Relaxed structures: CoNi3Si8

Shear strain was applied to CoNi3Si8 between [010] and [100]. The strain is the decrease of the right angle between them, in hundredths of a radian. Indices refer to the conventional cell of the ordered crystal (C2/m). On the cubic axes of the simpler crystal in which Co and Ni aren't told apart, [010] is of the type <110> and [100] is of the type <332>. Only the atoms relaxed in the strained cells.

CoNi3Si8 (C2/m), relaxed in PBE (VASP):
{"group": "C2/m", "cell": {"a": 12.687, "b": 3.833, "c": 6.609, "beta": 100.25}, "sites": [["Co", "2b", 0, 0.5, 0], ["Ni", "2c", 0, 0, 0.5], ["Ni", "4i", 0.2491, 0.5, 0.7487], ["Si", "4i", 0.0605, 0.5, 0.69], ["Si", "4i", 0.0614, 0, 0.1835], ["Si", "4i", 0.1857, 0.5, 0.0625], ["Si", "4i", 0.1863, 0, 0.562]]}

CoNi3Si8 (C2/m), +1.2% shear strain between [010] and [100], relaxed in PBE (VASP):
{"group": "P-1", "cell": {"a": 3.833, "b": 6.605, "c": 6.609, "alpha": 99.81, "beta": 90.12, "gamma": 106.18}, "sites": [["Co", "1d", 0.5, 0, 0], ["Ni", "1b", 0, 0, 0.5], ["Ni", "2i", 0.2503, 0.5019, 0.2513], ["Si", "2i", 0.0604, 0.1228, 0.1835], ["Si", "2i", 0.1876, 0.3726, 0.562], ["Si", "2i", 0.314, 0.6286, 0.9375], ["Si", "2i", 0.4406, 0.8791, 0.31]]}

CoNi3Si8 (C2/m), +2.4% shear strain between [010] and [100], relaxed in PBE (VASP):
{"group": "P-1", "cell": {"a": 3.833, "b": 6.583, "c": 6.609, "alpha": 99.81, "beta": 90.24, "gamma": 105.55}, "sites": [["Co", "1d", 0.5, 0, 0], ["Ni", "1b", 0, 0, 0.5], ["Ni", "2i", 0.2497, 0.5019, 0.2513], ["Si", "2i", 0.0595, 0.1227, 0.1834], ["Si", "2i", 0.189, 0.3727, 0.562], ["Si", "2i", 0.3138, 0.6286, 0.9375], ["Si", "2i", 0.4418, 0.8791, 0.31]]}

CoNi3Si8 (C2/m), +3.6% shear strain between [010] and [100], relaxed in PBE (VASP):
{"group": "P-1", "cell": {"a": 3.833, "b": 6.561, "c": 6.609, "alpha": 99.81, "beta": 90.37, "gamma": 104.91}, "sites": [["Co", "1d", 0.5, 0, 0], ["Ni", "1b", 0, 0, 0.5], ["Ni", "2i", 0.2491, 0.5018, 0.2513], ["Si", "2i", 0.0585, 0.1226, 0.1834], ["Si", "2i", 0.1904, 0.3728, 0.562], ["Si", "2i", 0.3135, 0.6285, 0.9376], ["Si", "2i", 0.4429, 0.8792, 0.31]]}
